Relaxed structures: SiGe

One point defect at a time was put into SiGe: Ge-on-Si antisite (site 5 of 8); Si vacancy (site 8 of 8); Si-on-Ge antisite (site 4 of 8). The perfect cell has 48 atoms. Its lattice was held, and the atoms relaxed.

A neutral Ge-on-Si antisite (site 5 of 8) in SiGe (R3m), 48-atom cell, relaxed in r2SCAN:
48
Lattice="0 -6.7973 0 5.8866 -3.3987 0 -1.9622 1.1329 25.6175" pbc="T T T"
Ge 1.962 -5.664 1.626
Ge 0 -2.265 1.626
Ge 3.924 -2.266 1.626
Si 3.925 -6.797 2.422
Si 1.962 -3.399 2.424
Si 0 0 2.424
Ge 3.924 -6.797 4.811
Ge 1.962 -3.399 4.814
Ge 0 0 4.814
Ge 1.963 -7.93 5.67
Ge -0.001 -4.531 5.67
Ge 3.924 -4.533 5.67
Si 1.964 -7.929 8.067
Si -0.002 -4.531 8.068
Si 3.924 -4.533 8.067
Si 1.959 -5.663 8.819
Si 0.003 -2.264 8.819
Si 3.924 -2.269 8.819
Si 1.958 -5.662 11.171
Si 0.005 -2.263 11.171
Si 3.924 -2.271 11.171
Ge 3.925 -6.797 11.943
Ge 1.962 -3.399 11.983
Ge 0 0 11.983
Ge 3.924 -6.797 14.383
Si 1.962 -3.399 14.384
Si 0 0 14.384
Ge 0.031 -4.549 15.199
Ge 3.925 -4.496 15.199
Ge 1.932 -1.151 15.199
Si 0.004 -4.534 17.603
Si 3.924 -4.527 17.603
Si 1.958 -1.135 17.603
Si 3.925 -9.061 18.35
Si 1.964 -5.666 18.35
Si -0.002 -2.267 18.35
Ge 3.924 -9.061 20.75
Ge 1.964 -5.666 20.75
Ge -0.002 -2.267 20.75
Ge 3.924 -6.797 21.607
Ge 1.962 -3.399 21.601
Ge 0 0 21.601
Ge 3.924 -6.797 24.055
Ge 1.962 -3.399 24.051
Ge 0 0 24.051
Si 0 -4.532 24.844
Si 3.925 -4.531 24.844
Si 1.962 -1.133 24.844

A neutral Ge-on-Si antisite (site 5 of 8) in SiGe (R3m), 48-atom cell, relaxed in PBEsol:
48
Lattice="0 -6.7901 0 5.8804 -3.3951 0 -1.9601 1.1317 25.5997" pbc="T T T"
Ge 1.96 -5.658 1.627
Ge 0 -2.263 1.627
Ge 3.92 -2.264 1.627
Si 3.921 -6.79 2.421
Si 1.96 -3.395 2.424
Si 0 0 2.424
Ge 3.92 -6.79 4.809
Ge 1.96 -3.395 4.813
Ge 0 0 4.813
Ge 1.961 -7.921 5.671
Ge -0.001 -4.526 5.671
Ge 3.92 -4.528 5.671
Si 1.962 -7.921 8.067
Si -0.002 -4.526 8.067
Si 3.92 -4.529 8.067
Si 1.957 -5.657 8.813
Si 0.003 -2.261 8.813
Si 3.92 -2.267 8.813
Si 1.955 -5.656 11.161
Si 0.005 -2.26 11.161
Si 3.92 -2.269 11.161
Ge 3.92 -6.79 11.931
Ge 1.96 -3.395 11.973
Ge 0 0 11.973
Ge 3.92 -6.79 14.371
Si 1.96 -3.395 14.372
Si 0 0 14.372
Ge 0.031 -4.545 15.188
Ge 3.92 -4.491 15.188
Ge 1.929 -1.15 15.188
Si 0.004 -4.529 17.59
Si 3.92 -4.522 17.59
Si 1.956 -1.134 17.59
Si 3.92 -9.051 18.333
Si 1.963 -5.66 18.333
Si -0.002 -2.265 18.333
Ge 3.92 -9.051 20.731
Ge 1.962 -5.66 20.73
Ge -0.002 -2.265 20.731
Ge 3.92 -6.79 21.592
Ge 1.96 -3.395 21.585
Ge 0 0 21.585
Ge 3.92 -6.79 24.039
Ge 1.96 -3.395 24.034
Ge 0 0 24.034
Si 0 -4.527 24.828
Si 3.921 -4.526 24.828
Si 1.959 -1.132 24.828

A neutral Si vacancy (site 8 of 8) in SiGe (R3m), 48-atom cell, relaxed in r2SCAN:
47
Lattice="0 -6.7973 0 5.8866 -3.3987 0 -1.9622 1.1329 25.6175" pbc="T T T"
Ge 5.62 -5.511 1.302
Ge 3.789 -8.948 1.591
Ge 1.794 -5.604 1.591
Si 1.739 -3.27 2.207
Si 3.784 -6.678 2.366
Si -0.174 0.062 2.366
Ge 1.829 -3.322 4.656
Ge 3.841 -6.729 4.76
Ge -0.101 0.038 4.76
Ge -0.091 -4.471 5.616
Ge 3.791 -4.455 5.606
Ge 1.864 -1.084 5.616
Si -0.051 -4.5 8.031
Si 3.856 -4.492 8.025
Si 1.91 -1.104 8.031
Si 3.875 -9.032 8.801
Si 1.91 -5.637 8.801
Si -0.056 -2.234 8.79
Si 3.911 -9.054 11.169
Si 1.948 -5.658 11.169
Si -0.016 -2.257 11.162
Ge 3.916 -6.791 11.985
Ge 1.953 -3.393 11.986
Ge -0.01 0.004 11.985
Si 3.957 -6.815 14.399
Si 1.996 -3.418 14.405
Si 0.032 -0.02 14.399
Ge 2 -7.949 15.211
Ge 0.035 -4.555 15.211
Ge 3.967 -4.556 15.221
Si 2.041 -7.971 17.635
Si 0.075 -4.58 17.635
Si 4.013 -4.582 17.651
Si 2.042 -5.704 18.397
Si 0.106 -2.327 18.412
Si 3.998 -2.316 18.397
Ge 2.113 -5.722 20.814
Ge 0.174 -2.366 20.841
Ge 4.05 -2.367 20.814
Ge 4.066 -6.874 21.656
Ge 0.137 -0.084 21.656
Ge 2.155 -3.51 21.825
Ge -1.797 -3.243 24.091
Ge -0.052 -0.221 24.091
Ge 2.217 -3.546 24.401
Si 2.076 -7.898 24.829
Si 0.029 -4.647 24.829

A neutral Si vacancy (site 8 of 8) in SiGe (R3m), 48-atom cell, relaxed in PBEsol:
47
Lattice="0 -6.7901 0 5.8804 -3.3951 0 -1.9601 1.1317 25.5997" pbc="T T T"
Ge 5.626 -5.512 1.224
Ge 3.786 -8.939 1.583
Ge 1.793 -5.599 1.583
Si 1.73 -3.262 2.187
Si 3.796 -6.663 2.347
Si -0.173 0.044 2.347
Ge 1.83 -3.32 4.633
Ge 3.845 -6.723 4.741
Ge -0.096 0.031 4.741
Ge -0.086 -4.47 5.607
Ge 3.786 -4.449 5.597
Ge 1.868 -1.086 5.607
Si -0.047 -4.498 8.023
Si 3.855 -4.489 8.017
Si 1.912 -1.105 8.023
Si 3.874 -9.023 8.793
Si 1.911 -5.633 8.793
Si -0.053 -2.233 8.778
Si -0.014 -2.255 11.15
Si 3.909 -9.045 11.16
Si 1.947 -5.653 11.16
Ge 3.913 -6.783 11.977
Ge 1.951 -3.39 11.978
Ge -0.01 0.003 11.977
Si 3.953 -6.806 14.392
Si 1.993 -3.414 14.398
Si 0.03 -0.02 14.392
Ge 1.996 -7.939 15.205
Ge 3.961 -4.55 15.219
Ge 0.033 -4.549 15.205
Si 2.037 -7.961 17.63
Si 0.072 -4.574 17.63
Si 4.005 -4.576 17.651
Si 2.035 -5.697 18.393
Si 0.103 -2.323 18.405
Si 3.991 -2.309 18.393
Ge 2.113 -5.716 20.811
Ge 0.174 -2.364 20.833
Ge 4.046 -2.367 20.811
Ge 4.064 -6.867 21.666
Ge 0.139 -0.086 21.666
Ge 2.152 -3.506 21.827
Ge -1.797 -3.175 24.108
Ge -0.109 -0.251 24.108
Ge 2.234 -3.553 24.395
Si 2.068 -7.883 24.801
Si 0.021 -4.64 24.801

A neutral Si-on-Ge antisite (site 4 of 8) in SiGe (R3m), 48-atom cell, relaxed in r2SCAN:
48
Lattice="0 -6.7973 0 5.8866 -3.3987 0 -1.9622 1.1329 25.6175" pbc="T T T"
Ge 3.924 -9.062 1.628
Ge 1.962 -5.665 1.628
Ge -0.001 -2.266 1.628
Si 3.924 -6.797 2.431
Si 1.962 -3.399 2.428
Si 0 0 2.428
Ge 3.924 -6.797 4.826
Ge 1.962 -3.399 4.821
Ge 0 0 4.821
Ge 0.002 -4.533 5.683
Ge 3.924 -4.529 5.683
Ge 1.96 -1.134 5.683
Si 0.002 -4.533 8.084
Si 3.924 -4.529 8.084
Si 1.96 -1.134 8.084
Si 3.924 -9.059 8.839
Si 1.966 -5.667 8.839
Si -0.004 -2.268 8.839
Si 3.924 -9.033 11.196
Si 1.988 -5.679 11.196
Si -0.026 -2.281 11.196
Si 3.924 -6.797 11.986
Ge 1.962 -3.399 11.986
Ge 0 0 11.986
Si 3.925 -6.797 14.349
Si 1.962 -3.399 14.382
Si 0 0 14.382
Ge 1.966 -7.928 15.173
Ge -0.003 -4.53 15.173
Ge 3.924 -4.536 15.173
Si 1.965 -7.929 17.582
Si -0.002 -4.53 17.582
Si 3.924 -4.534 17.582
Si 1.961 -5.664 18.334
Si 0.001 -2.265 18.334
Si 3.925 -2.267 18.334
Ge 1.961 -5.664 20.737
Ge 0.001 -2.265 20.737
Ge 3.924 -2.267 20.737
Ge 3.925 -6.797 21.591
Ge 1.962 -3.399 21.594
Ge 0 0 21.594
Ge 3.925 -6.797 24.046
Ge 1.962 -3.398 24.047
Ge 0 0 24.047
Si 0 -4.532 24.842
Si 3.924 -4.532 24.842
Si 1.962 -1.132 24.842

A neutral Si-on-Ge antisite (site 4 of 8) in SiGe (R3m), 48-atom cell, relaxed in PBEsol:
48
Lattice="0 -6.7901 0 5.8804 -3.3951 0 -1.9601 1.1317 25.5997" pbc="T T T"
Ge 3.92 -9.053 1.628
Ge 1.96 -5.659 1.628
Ge -0.001 -2.264 1.628
Si 3.92 -6.79 2.432
Si 1.96 -3.395 2.428
Si 0 0 2.428
Ge 3.92 -6.79 4.826
Ge 1.96 -3.395 4.819
Ge 0 0 4.819
Ge 0.002 -4.528 5.685
Ge 3.92 -4.524 5.685
Ge 1.958 -1.133 5.685
Si 0.002 -4.528 8.084
Si 3.92 -4.524 8.084
Si 1.958 -1.133 8.084
Si 3.92 -9.049 8.835
Si 1.964 -5.661 8.835
Si -0.004 -2.266 8.835
Si 3.92 -9.022 11.188
Si 1.987 -5.674 11.188
Si -0.027 -2.279 11.188
Si 3.92 -6.79 11.976
Ge 1.96 -3.395 11.976
Ge 0 0 11.976
Si 3.92 -6.79 14.335
Si 1.96 -3.395 14.37
Si 0 0 14.37
Ge 1.964 -7.919 15.16
Ge -0.004 -4.524 15.16
Ge 3.92 -4.532 15.16
Si 1.963 -7.92 17.568
Si -0.003 -4.525 17.568
Si 3.92 -4.53 17.568
Si 1.959 -5.658 18.315
Si 0.002 -2.263 18.315
Si 3.92 -2.265 18.315
Ge 1.959 -5.658 20.717
Ge 0.001 -2.263 20.716
Ge 3.92 -2.265 20.716
Ge 3.921 -6.79 21.575
Ge 1.96 -3.395 21.578
Ge 0 0 21.578
Ge 3.92 -6.79 24.028
Ge 1.96 -3.395 24.031
Ge 0 0 24.031
Si 1.96 -7.921 24.826
Si 0 -4.527 24.826
Si 3.92 -4.527 24.826
